Relaxed structures: In2TeSe

Shear strain was applied to In2TeSe between [001] and [010]. The strain is the decrease of the right angle between them, in hundredths of a radian. Indices refer to the conventional cell of the ordered crystal (Cm). Only the atoms relaxed in the strained cells.

In2TeSe (Cm), +1.12% shear strain between [001] and [010], relaxed in r2SCAN+D3(BJ) (VASP):
8
Lattice="0.0234 4.1819 0 7.1899 0.0402 -0.0079 -0.9425 -2.0962 -8.7424" pbc="T T T"
Se 1.526 2.106 -7.638
Te 5.121 0.037 -7.369
Te 2.435 0.016 -4.319
Se 6.049 2.126 -4.061
In 0.004 -0.008 -2.862
In 3.678 2.104 -2.869
In 0.074 -0.001 -0.082
In 3.626 2.109 -0.082

In2TeSe (Cm), +1.12% shear strain between [001] and [010], relaxed in rev-vdW-DF2 (VASP):
8
Lattice="0.0236 4.2194 0 7.247 0.0406 -0.0006 -0.9588 -2.115 -8.6541" pbc="T T T"
Se 1.525 2.125 -7.499
Te 5.148 0.037 -7.227
Te 2.454 0.017 -4.33
Se 6.102 2.145 -4.076
In 0.003 -0.008 -2.855
In 3.709 2.124 -2.865
In 0.068 -0.002 -0.053
In 3.652 2.128 -0.056

In2TeSe (Cm), +2.25% shear strain between [001] and [010], relaxed in r2SCAN+D3(BJ) (VASP):
8
Lattice="0.0471 4.1819 -0.0001 7.1899 0.0808 -0.0079 -0.9543 -2.1015 -8.7424" pbc="T T T"
Se 1.537 2.12 -7.639
Te 5.121 0.074 -7.369
Te 2.435 0.033 -4.319
Se 6.062 2.163 -4.06
In 0.004 -0.014 -2.862
In 3.69 2.118 -2.869
In 0.073 -0.003 -0.082
In 3.637 2.125 -0.082

In2TeSe (Cm), +2.25% shear strain between [001] and [010], relaxed in rev-vdW-DF2 (VASP):
8
Lattice="0.0475 4.2194 0 7.247 0.0815 -0.0006 -0.9707 -2.1203 -8.6541" pbc="T T T"
Se 1.536 2.141 -7.499
Te 5.148 0.075 -7.227
Te 2.454 0.033 -4.33
Se 6.114 2.18 -4.076
In 0.003 -0.017 -2.855
In 3.721 2.137 -2.865
In 0.068 -0.003 -0.053
In 3.664 2.146 -0.056

In2TeSe (Cm), +3.38% shear strain between [001] and [010], relaxed in r2SCAN+D3(BJ) (VASP):
8
Lattice="0.0707 4.1819 -0.0001 7.1899 0.1214 -0.0079 -0.9661 -2.1068 -8.7423" pbc="T T T"
Se 1.55 2.133 -7.639
Te 5.122 0.109 -7.369
Te 2.434 0.052 -4.319
Se 6.072 2.201 -4.06
In 0.004 -0.021 -2.862
In 3.7 2.135 -2.869
In 0.075 -0.007 -0.082
In 3.65 2.139 -0.082

In2TeSe (Cm), +3.38% shear strain between [001] and [010], relaxed in rev-vdW-DF2 (VASP):
8
Lattice="0.0713 4.2194 0 7.247 0.1225 -0.0006 -0.9826 -2.1257 -8.6541" pbc="T T T"
Se 1.548 2.156 -7.499
Te 5.148 0.113 -7.226
Te 2.454 0.05 -4.33
Se 6.126 2.217 -4.076
In 0.003 -0.024 -2.855
In 3.733 2.152 -2.865
In 0.068 -0.004 -0.053
In 3.676 2.162 -0.056
